Relaxed structures: Fe4Rh4Ni5

One point defect at a time was put into Fe4Rh4Ni5: Fe vacancy; Ni vacancy (next to 5 Fe, 4 Ni and 3 Rh); Rh vacancy. The perfect cell has 26 atoms. Its lattice was held, and the atoms relaxed.

Fe4Rh4Ni5 (P-1), spin-polarized, relaxed in PBEsol:
{"group": "P-1", "cell": {"a": 3.637, "b": 6.746, "c": 6.746, "alpha": 85.83, "beta": 74.36, "gamma": 74.36}, "sites": [["Fe", "2i", 0.1461, 0.0772, 0.6307], ["Fe", "2i", 0.2233, 0.6307, 0.9228], ["Ni", "1a", 0, 0, 0], ["Ni", "2i", 0.3166, 0.1412, 0.2257], ["Ni", "2i", 0.4577, 0.2257, 0.8588], ["Rh", "2i", 0.0857, 0.536, 0.2925], ["Rh", "2i", 0.3781, 0.7075, 0.536]]}

A neutral Fe vacancy in Fe4Rh4Ni5 (P-1), 26-atom cell, spin-polarized, relaxed in PBEsol:
25
Lattice="4.5934 4.5935 -1.8183 4.5934 -4.5934 1.8183 0 0.0001 -7.2731" pbc="T T T"
Rh 5.698 0.802 -7.268
Ni 4.219 2.916 -7.272
Fe 3.273 -2.548 -5.451
Rh 5.415 -1.144 -5.46
Rh 3.773 1.107 -5.493
Ni 1.689 -0.408 -5.447
Ni 7.502 0.395 -5.449
Fe 5.937 2.558 -5.45
Fe 7.11 -1.364 -3.67
Ni 5.01 -2.917 -3.644
Rh 3.496 -0.793 -3.635
Ni 9.179 -0.006 -3.63
Rh 5.664 0.817 -3.639
Fe 2.044 1.323 -3.632
Ni 4.188 2.905 -3.638
Fe 3.285 -2.551 -1.824
Rh 5.406 -1.113 -1.817
Ni 1.681 -0.401 -1.823
Ni 7.5 0.403 -1.824
Rh 3.755 1.122 -1.773
Fe 5.923 2.541 -1.822
Ni 4.987 -2.893 -0.001
Fe 7.151 -1.33 0.029
Rh 3.454 -0.783 0.001
Ni 0.037 0.02 -0.007

A neutral Fe vacancy in Fe4Rh4Ni5 (P-1), 26-atom cell, spin-polarized, relaxed in r2SCAN:
25
Lattice="4.6328 4.6328 -1.8504 4.6328 -4.6328 1.8504 0 0 -7.4017" pbc="T T T"
Ni 0.061 0.027 -7.409
Rh 5.741 0.844 -7.399
Ni 4.23 2.956 -7.394
Rh 5.497 -1.144 -5.566
Rh 3.75 1.11 -5.609
Fe 3.329 -2.582 -5.544
Ni 1.696 -0.438 -5.547
Ni 7.583 0.427 -5.542
Fe 5.959 2.573 -5.546
Ni 4.626 4.624 -5.545
Ni 5.096 -2.957 -3.719
Fe 7.178 -1.325 -3.731
Rh 3.533 -0.854 -3.699
Rh 5.685 0.853 -3.701
Fe 2.06 1.32 -3.701
Ni 4.198 2.936 -3.71
Fe 3.338 -2.579 -1.853
Rh 5.494 -1.11 -1.852
Ni 1.689 -0.436 -1.857
Ni 7.584 0.432 -1.856
Fe 5.927 2.551 -1.858
Rh 3.708 1.122 -1.771
Ni 5.08 -2.928 0.012
Fe 7.234 -1.293 0.022
Rh 3.474 -0.852 0.003

A neutral Ni vacancy (next to 5 Fe, 4 Ni and 3 Rh) in Fe4Rh4Ni5 (P-1), 26-atom cell, spin-polarized, relaxed in PBEsol:
25
Lattice="4.5934 4.5935 -1.8183 4.5934 -4.5934 1.8183 0 0.0001 -7.2731" pbc="T T T"
Rh 5.705 0.789 -7.271
Fe 2.039 1.312 -7.27
Fe 3.239 -2.537 -5.451
Ni 1.652 -0.404 -5.453
Ni 7.52 0.377 -5.453
Rh 3.801 1.118 -5.475
Fe 5.891 2.554 -5.481
Rh 5.414 -1.121 -5.443
Fe 7.187 -1.347 -3.67
Ni 4.977 -2.923 -3.637
Rh 3.47 -0.784 -3.642
Rh 5.718 0.804 -3.639
Fe 2.051 1.341 -3.641
Ni 4.202 2.907 -3.634
Ni 4.598 -4.587 -1.811
Fe 3.259 -2.537 -1.822
Rh 5.405 -1.119 -1.831
Ni 1.685 -0.402 -1.818
Ni 7.5 0.399 -1.82
Rh 3.8 1.125 -1.796
Fe 5.895 2.562 -1.791
Ni 4.988 -2.905 0
Fe 7.161 -1.338 0.028
Rh 3.479 -0.789 0.005
Ni 4.587 -4.587 1.812

A neutral Ni vacancy (next to 5 Fe, 4 Ni and 3 Rh) in Fe4Rh4Ni5 (P-1), 26-atom cell, spin-polarized, relaxed in r2SCAN:
25
Lattice="4.6328 4.6328 -1.8504 4.6328 -4.6328 1.8504 0 0 -7.4017" pbc="T T T"
Rh 5.747 0.819 -7.399
Fe 2.051 1.298 -7.402
Ni 1.657 -0.422 -5.553
Rh 3.792 1.106 -5.569
Fe 5.903 2.583 -5.589
Fe 3.291 -2.562 -5.549
Rh 5.507 -1.135 -5.529
Ni 7.594 0.395 -5.547
Ni 5.03 -2.959 -3.699
Fe 7.268 -1.327 -3.732
Rh 3.509 -0.835 -3.703
Rh 5.753 0.859 -3.7
Fe 2.07 1.328 -3.7
Ni 4.226 2.945 -3.696
Fe 3.3 -2.566 -1.853
Rh 5.488 -1.123 -1.877
Ni 7.571 0.41 -1.855
Ni 4.643 -4.606 -1.833
Ni 1.688 -0.416 -1.848
Rh 3.792 1.116 -1.831
Fe 5.91 2.591 -1.812
Ni 5.037 -2.934 -0.002
Fe 7.23 -1.31 0.024
Rh 3.528 -0.842 0.002
Ni 4.625 -4.609 1.833

A neutral Rh vacancy in Fe4Rh4Ni5 (P-1), 26-atom cell, spin-polarized, relaxed in PBEsol:
25
Lattice="4.5934 4.5935 -1.8183 4.5934 -4.5934 1.8183 0 0.0001 -7.2731" pbc="T T T"
Fe 2.054 1.347 -7.279
Ni 4.177 2.911 -7.273
Fe 3.218 -2.586 -5.45
Rh 5.401 -1.069 -5.508
Ni 7.5 0.408 -5.463
Rh 3.811 1.101 -5.486
Fe 5.917 2.465 -5.543
Ni 1.67 -0.412 -5.45
Ni 5.01 -2.874 -3.63
Fe 7.141 -1.329 -3.631
Rh 3.473 -0.8 -3.649
Ni 0.012 0.005 -3.64
Rh 5.715 0.788 -3.635
Fe 2.092 1.347 -3.63
Ni 4.206 2.903 -3.639
Fe 3.249 -2.522 -1.823
Rh 5.397 -1.057 -1.761
Ni 1.682 -0.423 -1.823
Ni 7.504 0.4 -1.812
Rh 3.803 1.113 -1.792
Ni 4.599 4.584 -1.816
Fe 5.934 2.473 -1.734
Ni 4.985 -2.899 -0.003
Fe 7.105 -1.272 -0.004
Rh 3.466 -0.794 0.018

A neutral Rh vacancy in Fe4Rh4Ni5 (P-1), 26-atom cell, spin-polarized, relaxed in r2SCAN:
25
Lattice="4.6328 4.6328 -1.8504 4.6328 -4.6328 1.8504 0 0 -7.4017" pbc="T T T"
Fe 2.068 1.343 -7.414
Ni 4.174 2.958 -7.407
Rh 5.492 -1.053 -5.601
Ni 7.582 0.454 -5.557
Rh 3.784 1.116 -5.565
Fe 5.931 2.486 -5.644
Fe 3.287 -2.628 -5.547
Ni 1.673 -0.46 -5.548
Ni 5.087 -2.908 -3.7
Fe 7.207 -1.305 -3.686
Rh 3.5 -0.863 -3.723
Ni 0.019 0.003 -3.704
Rh 5.743 0.845 -3.695
Fe 2.106 1.322 -3.685
Ni 4.233 2.942 -3.694
Fe 3.306 -2.55 -1.854
Ni 1.685 -0.439 -1.856
Rh 5.474 -1.056 -1.808
Ni 7.591 0.436 -1.85
Rh 3.784 1.111 -1.831
Fe 5.952 2.495 -1.756
Ni 5.058 -2.926 -0.001
Fe 7.183 -1.244 -0.018
Rh 3.489 -0.865 0.022
Ni 0.018 -0.008 0.001
